Relaxed structures: CuGaTe2

A uniaxial stress strained CuGaTe2 along [110]. Positive strain is tensile. The atoms and the rest of the lattice relaxed, so that the only stress is the imposed one.

CuGaTe2 (I-42d), -0.5% uniaxial strain along [110], relaxed in HSE06:
{"group": "Fdd2", "cell": {"a": 8.532, "b": 8.575, "c": 12.062}, "sites": [["Cu", "8a", 0, 0, 0.0003], ["Ga", "8a", 0, 0, 0.5002], ["Te", "16b", 0.0035, 0.2466, 0.1248]]}

CuGaTe2 (I-42d), -0.5% uniaxial strain along [110], relaxed in PBEsol:
{"group": "Fdd2", "cell": {"a": 8.421, "b": 8.463, "c": 11.987}, "sites": [["Cu", "8a", 0, 0, 0.0003], ["Ga", "8a", 0, 0, 0.5002], ["Te", "16b", 0.0074, 0.2426, 0.1248]]}

CuGaTe2 (I-42d), -0.5% uniaxial strain along [110], relaxed in r2SCAN:
{"group": "Fdd2", "cell": {"a": 8.487, "b": 8.53, "c": 12.051}, "sites": [["Cu", "8a", 0, 0, 0.0002], ["Ga", "8a", 0, 0, 0.5002], ["Te", "16b", 0.0057, 0.2443, 0.1248]]}

CuGaTe2 (I-42d), +0.5% uniaxial strain along [110], relaxed in HSE06:
{"group": "Fdd2", "cell": {"a": 8.575, "b": 8.618, "c": 11.998}, "sites": [["Cu", "8a", 0, 0, 0.2502], ["Ga", "8a", 0, 0, 0.7502], ["Te", "16b", 0.0033, 0.2469, 0.3748]]}

CuGaTe2 (I-42d), +0.5% uniaxial strain along [110], relaxed in PBEsol:
{"group": "Fdd2", "cell": {"a": 8.462, "b": 8.505, "c": 11.921}, "sites": [["Cu", "8a", 0, 0, 0.2502], ["Ga", "8a", 0, 0, 0.7502], ["Te", "16b", 0.0073, 0.2428, 0.3748]]}

CuGaTe2 (I-42d), +0.5% uniaxial strain along [110], relaxed in r2SCAN:
{"group": "Fdd2", "cell": {"a": 8.53, "b": 8.572, "c": 11.986}, "sites": [["Cu", "8a", 0, 0, 0.2502], ["Ga", "8a", 0, 0, 0.7502], ["Te", "16b", 0.0056, 0.2445, 0.3748]]}

CuGaTe2 (I-42d), +1% uniaxial strain along [110], relaxed in HSE06:
{"group": "Fdd2", "cell": {"a": 8.575, "b": 8.661, "c": 11.966}, "sites": [["Cu", "8a", 0, 0, 0.2505], ["Ga", "8a", 0, 0, 0.7503], ["Te", "16b", 0.0032, 0.247, 0.3746]]}

CuGaTe2 (I-42d), +1% uniaxial strain along [110], relaxed in PBEsol:
{"group": "Fdd2", "cell": {"a": 8.462, "b": 8.548, "c": 11.887}, "sites": [["Cu", "8a", 0, 0, 0.2505], ["Ga", "8a", 0, 0, 0.7504], ["Te", "16b", 0.0073, 0.2428, 0.3746]]}

CuGaTe2 (I-42d), +1% uniaxial strain along [110], relaxed in r2SCAN:
{"group": "Fdd2", "cell": {"a": 8.53, "b": 8.615, "c": 11.954}, "sites": [["Cu", "8a", 0, 0, 0.2504], ["Ga", "8a", 0, 0, 0.7504], ["Te", "16b", 0.0055, 0.2446, 0.3746]]}

CuGaTe2 (I-42d), +1% uniaxial strain along [110], other dimensions held, relaxed in HSE06:
{"group": "Fdd2", "cell": {"a": 8.575, "b": 8.661, "c": 12.03}, "sites": [["Cu", "8a", 0, 0, 0.2505], ["Ga", "8a", 0, 0, 0.7503], ["Te", "16b", 0.0032, 0.2471, 0.3746]]}

CuGaTe2 (I-42d), +1% uniaxial strain along [110], other dimensions held, relaxed in PBEsol:
{"group": "Fdd2", "cell": {"a": 8.463, "b": 8.548, "c": 11.954}, "sites": [["Cu", "8a", 0, 0, 0.2505], ["Ga", "8a", 0, 0, 0.7504], ["Te", "16b", 0.0073, 0.2428, 0.3746]]}

CuGaTe2 (I-42d), +1% uniaxial strain along [110], other dimensions held, relaxed in r2SCAN:
{"group": "Fdd2", "cell": {"a": 8.53, "b": 8.615, "c": 12.019}, "sites": [["Cu", "8a", 0, 0, 0.2504], ["Ga", "8a", 0, 0, 0.7504], ["Te", "16b", 0.0055, 0.2446, 0.3746]]}
